Relaxed structures: HfPt3Se6Te2

One point defect at a time was put into HfPt3Se6Te2: Pt-on-Te antisite (site 1 of 2); Pt vacancy (site 3 of 3). The perfect cell has 36 atoms. Its lattice was held, and the atoms relaxed.

HfPt3Se6Te2 (P3m1), relaxed in r2SCAN+D3(BJ):
{"group": "P3m1", "cell": {"a": 3.809, "c": 22.232}, "sites": [["Hf", "1a", 0, 0, 0.7528], ["Pt", "1a", 0, 0, 0.0125], ["Pt", "1a", 0, 0, 0.2536], ["Pt", "1a", 0, 0, 0.4776], ["Se", "1b", "1/3", "2/3", 0.1973], ["Se", "1b", "1/3", "2/3", 0.4192], ["Se", "1b", "1/3", "2/3", 0.6833], ["Se", "1b", "1/3", "2/3", 0.9533], ["Se", "1c", "2/3", "1/3", 0.3103], ["Se", "1c", "2/3", "1/3", 0.8214], ["Te", "1c", "2/3", "1/3", 0.0762], ["Te", "1c", "2/3", "1/3", 0.5425]]}

HfPt3Se6Te2 (P3m1), relaxed in rVV10:
{"group": "P3m1", "cell": {"a": 3.888, "c": 22.219}, "sites": [["Hf", "1a", 0, 0, 0.753], ["Pt", "1a", 0, 0, 0.0105], ["Pt", "1a", 0, 0, 0.2531], ["Pt", "1a", 0, 0, 0.4798], ["Se", "1b", "1/3", "2/3", 0.1955], ["Se", "1b", "1/3", "2/3", 0.42], ["Se", "1b", "1/3", "2/3", 0.6826], ["Se", "1b", "1/3", "2/3", 0.9501], ["Se", "1c", "2/3", "1/3", 0.3113], ["Se", "1c", "2/3", "1/3", 0.8224], ["Te", "1c", "2/3", "1/3", 0.0757], ["Te", "1c", "2/3", "1/3", 0.5461]]}

A neutral Pt-on-Te antisite (site 1 of 2) in HfPt3Se6Te2 (P3m1), 36-atom cell, relaxed in r2SCAN+D3(BJ):
{"group": "P31m", "cell": {"a": 6.597, "c": 22.232}, "sites": [["Hf", "3c", 0, 0.6662, 0.2532], ["Pt", "1a", 0, 0, 0.4531], ["Pt", "3c", 0, 0.6664, 0.7426], ["Pt", "3c", 0, 0.6666, 0.9904], ["Pt", "3c", 0, 0.6727, 0.5175], ["Se", "1a", 0, 0, 0.1847], ["Se", "1a", 0, 0, 0.6855], ["Se", "2b", "1/3", "2/3", 0.1849], ["Se", "2b", "1/3", "2/3", 0.6861], ["Se", "3c", 0, 0.3296, 0.3233], ["Se", "3c", 0, 0.3335, 0.0497], ["Se", "3c", 0, 0.3336, 0.799], ["Se", "3c", 0, 0.3356, 0.5739], ["Te", "1a", 0, 0, 0.9264], ["Te", "2b", "1/3", "2/3", 0.4529], ["Te", "2b", "1/3", "2/3", 0.9265]]}

A neutral Pt-on-Te antisite (site 1 of 2) in HfPt3Se6Te2 (P3m1), 36-atom cell, relaxed in rVV10:
{"group": "P31m", "cell": {"a": 6.734, "c": 22.219}, "sites": [["Hf", "3c", 0, 0.6661, 0.2519], ["Pt", "1a", 0, 0, 0.4499], ["Pt", "3c", 0, 0.6663, 0.7446], ["Pt", "3c", 0, 0.6666, 0.9911], ["Pt", "3c", 0, 0.6724, 0.5163], ["Se", "1a", 0, 0, 0.1826], ["Se", "1a", 0, 0, 0.6858], ["Se", "2b", "1/3", "2/3", 0.1828], ["Se", "2b", "1/3", "2/3", 0.6864], ["Se", "3c", 0, 0.3288, 0.3229], ["Se", "3c", 0, 0.3334, 0.8023], ["Se", "3c", 0, 0.3335, 0.0516], ["Se", "3c", 0, 0.3351, 0.5743], ["Te", "1a", 0, 0, 0.9256], ["Te", "2b", "1/3", "2/3", 0.4505], ["Te", "2b", "1/3", "2/3", 0.9258]]}

A neutral Pt vacancy (site 3 of 3) in HfPt3Se6Te2 (P3m1), 36-atom cell, relaxed in r2SCAN+D3(BJ):
{"group": "P31m", "cell": {"a": 6.597, "c": 22.232}, "sites": [["Hf", "1a", 0, 0, 0.2453], ["Hf", "2b", "1/3", "2/3", 0.2452], ["Pt", "1a", 0, 0, 0.5324], ["Pt", "1a", 0, 0, 0.9778], ["Pt", "2b", "1/3", "2/3", 0.5319], ["Pt", "2b", "1/3", "2/3", 0.7502], ["Pt", "2b", "1/3", "2/3", 0.9763], ["Se", "3c", 0, 0.3332, 0.1764], ["Se", "3c", 0, 0.3528, 0.692], ["Se", "3c", 0, 0.6584, 0.8074], ["Se", "3c", 0, 0.6628, 0.5911], ["Se", "3c", 0, 0.6658, 0.0356], ["Se", "3c", 0, 0.6666, 0.3149], ["Te", "3c", 0, 0.3323, 0.4669], ["Te", "3c", 0, 0.3337, 0.9125]]}

A neutral Pt vacancy (site 3 of 3) in HfPt3Se6Te2 (P3m1), 36-atom cell, relaxed in rVV10:
{"group": "P31m", "cell": {"a": 6.734, "c": 22.219}, "sites": [["Hf", "1a", 0, 0, 0.2455], ["Hf", "2b", "1/3", "2/3", 0.2454], ["Pt", "1a", 0, 0, 0.527], ["Pt", "1a", 0, 0, 0.9839], ["Pt", "2b", "1/3", "2/3", 0.5262], ["Pt", "2b", "1/3", "2/3", 0.7497], ["Pt", "2b", "1/3", "2/3", 0.9825], ["Se", "3c", 0, 0.3332, 0.1759], ["Se", "3c", 0, 0.3517, 0.6902], ["Se", "3c", 0, 0.6618, 0.8076], ["Se", "3c", 0, 0.6624, 0.5871], ["Se", "3c", 0, 0.6661, 0.0428], ["Se", "3c", 0, 0.6666, 0.3159], ["Te", "3c", 0, 0.3321, 0.4601], ["Te", "3c", 0, 0.334, 0.9168]]}
